Crystal record: Nb6O3Si2C (C2)

Nb6O3Si2C was built from Nb2SC (Imm2; itself made from NbP by substitution) by replacing S by O, then replacing 66.7% of the C by Si in an ordered pattern.

How was it computed?
We optimised the atoms and lattice with plane-wave PBEsol, keeping the symmetry. For comparison we relaxed it with r2SCAN.

Computing times, on virtual CPUs of a shared Intel Xeon (Granite Rapids) server
Method | k-points | One run
PBEsol | 7×7×5 | 2.3 min on 1 CPU
r2SCAN | 7×7×5 | 77 s on 1 CPU
One run is the wall time to compute the 12-atom cell from scratch, at fixed geometry with those k-points, plus any analysis of its bands, orbitals and charges, which differs between methods.

A machine-learned potential finds that this structure, once disturbed, distorts and gains at least 115 meV per atom. The density of states is a broadened average over interpolated bands, and can be 20% or more from the value at the Fermi level itself. The formation energy's elemental references include diamond-cubic C.

What does the calculation predict?
Formation energy (eV/atom): PBEsol gives −0.915, r2SCAN gives −0.951
Volume per atom (Å³): PBEsol gives 12.74, r2SCAN gives 13.01
Density of states within 0.4 eV of E_F (states/eV per atom): PBEsol gives 0.46, r2SCAN gives 0.42

It has no band gap in PBEsol, and the states at the Fermi level are mainly Nb d. The machine-learned potential SevenNet-0 has no result, as it relaxes the crystal to another structure.

What is known of its stability?
At 0 K, PBEsol finds it unstable, with imaginary vibration at the zone centre (down to 92i cm⁻¹).

Where are the atoms?
The crystal is monoclinic (C2). Its primitive cell in extended XYZ format, in Å:
12
Lattice="-3.2638 -2.921 0 -1.6319 -1.4605 5.3634 -6.51 2.9061 0" pbc="T T T"
Si -8.163 0.199 3.658
Si -4.875 -3.135 3.658
C -4.887 -0.007 3.566
O -3.264 -2.921 0.929
O -3.417 -0.056 0.839
O -6.356 0.041 0.839
Nb -1.632 -1.461 0.259
Nb -6.705 -2.979 5.322
Nb -6.333 0.043 5.322
Nb -3.517 -1.429 2.549
Nb -6.519 -1.468 2.645
Nb -6.257 1.414 2.549